Crystal record: TaVMoO8 (Cm)

The starting structure is that of V2MoO8 (C2/m), with 1/2 of the V replaced by Ta in one ordered arrangement.

Method
We optimised the atoms and lattice with plane-wave PBEsol in Quantum ESPRESSO, keeping the symmetry. For comparison we relaxed it with the machine-learned potential MACE-MPA-0.

Computing times, on virtual CPUs of a shared server
Method | k-points | One run
PBEsol (Quantum ESPRESSO) | 6×6×6 | 5.2 min on 8 CPUs
MACE-MPA-0 | n/a | under 1 s on 1 CPU
One run is the wall time to compute the 11-atom cell from scratch, at fixed geometry with those k-points, plus any analysis of its bands, orbitals and charges, which differs between methods.

A machine-learned potential finds that this structure, once disturbed, distorts and gains at least 7 meV per atom.

Structure
The crystal is monoclinic (Cm). Its primitive cell in extended XYZ format, in Å:
11
Lattice="0 0 3.7404 -3.9066 -0.0002 0 0.1061 -9.9693 -1.8702" pbc="T T T"
O -1.944 -0.1 1.87
O -0.003 -0.054 0
O -3.808 -3.716 0
O -3.73 -6.326 1.87
O -1.913 -1.952 0
O -1.831 -8.151 1.87
O -1.825 -5.682 0
O -1.888 -4.096 1.87
V -2.206 -3.635 0
Mo -2.079 -9.963 1.87
Ta -1.679 -6.173 1.87

Ta has 6 O at 1.86 to 2.09 Å; V has 5 O at 1.60 to 2.08 Å; Mo has 6 O at 1.73 to 2.18 Å.

Stability
At 0 K, MACE-MPA-0 finds it unstable, with imaginary vibration at the zone centre (down to 161i cm⁻¹).

Properties
Property | PBEsol | MACE-MPA-0
Band gap (eV) | 1.07 | n/a
Formation energy (eV/atom) | −2.370 | n/a
Volume per atom (Å³) | 13.24 | 13.94

In PBEsol the gap is indirect; the valence edge is mainly O p; the conduction edge is mainly Mo d and V d.